Tetragonal Fe3Pt2Ni7 from first principles

The starting structure is that of Ni3Fe (Pm-3m), with 2/9 of the Ni replaced by Pt in one ordered arrangement.

How was it computed?
Structure relaxed by r2SCAN in our DFT code. Relaxed separately: PBEsol (our DFT code) and the machine-learned potential MACE-MPA-0.

Computing times, on virtual CPUs of a shared AMD EPYC server
Method | k-points | One run
r2SCAN (our DFT code) | 9×9×3 | 95 s on 2 CPUs
r2SCAN (VASP) | 9×9×3 | not given
PBEsol (our DFT code) | 9×9×3 | 96 s on 1 CPU
r2SCAN (our DFT code, second run) | 9×9×3 | 1.7 min on 1 CPU
OFR2 (VASP) | 9×9×3 | not given
MACE-MPA-0 | n/a | under 1 s on 1 CPU
One run is the wall time to compute the 12-atom cell from scratch, at fixed geometry with those k-points, plus any analysis of its bands, orbitals and charges, which differs between methods.

r2SCAN tends to overstate a metal's moments. The density of states is a broadened average over interpolated bands, and can be 20% or more from the value at the Fermi level itself. Bulk Fe3Pt2Ni7 was computed with parallel spins. At its relaxed geometry under PBEsol, the lower of two antiparallel starts ends within 15 meV per magnetic atom, so the true order is left open.

What does the calculation predict?
Property | Method and value
Formation energy (eV/atom) | r2SCAN gives −0.194, PBEsol gives −0.121, MACE-MPA-0 gives −0.142
Bulk modulus (GPa) | PBEsol gives 233, MACE-MPA-0 gives 214
Density of states within 0.4 eV of E_F (states/eV per atom) | r2SCAN gives 0.64, PBEsol gives 0.94
Shear modulus (GPa) | PBEsol gives 106, MACE-MPA-0 gives 100

The force field EAM disagrees on the shear modulus, giving 61 GPa.

What is known of its stability?
At 0 K, PBEsol finds no imaginary vibration at the zone centre.

Where are the atoms?
{"space_group": "P-4m2 (No. 115)", "abc_angstrom": [3.625, 3.625, 10.769], "angles": [90, 90, 90], "sites": [["Fe", "2e", 0, 0, 0.3432], ["Fe", "1a", 0, 0, 0], ["Ni", "2f", 0.5, 0.5, 0.3415], ["Ni", "2g", 0, 0.5, 0.1711], ["Ni", "1b", 0.5, 0.5, 0], ["Ni", "2g", 0, 0.5, 0.4999], ["Pt", "2g", 0.5, 0, 0.1713]]}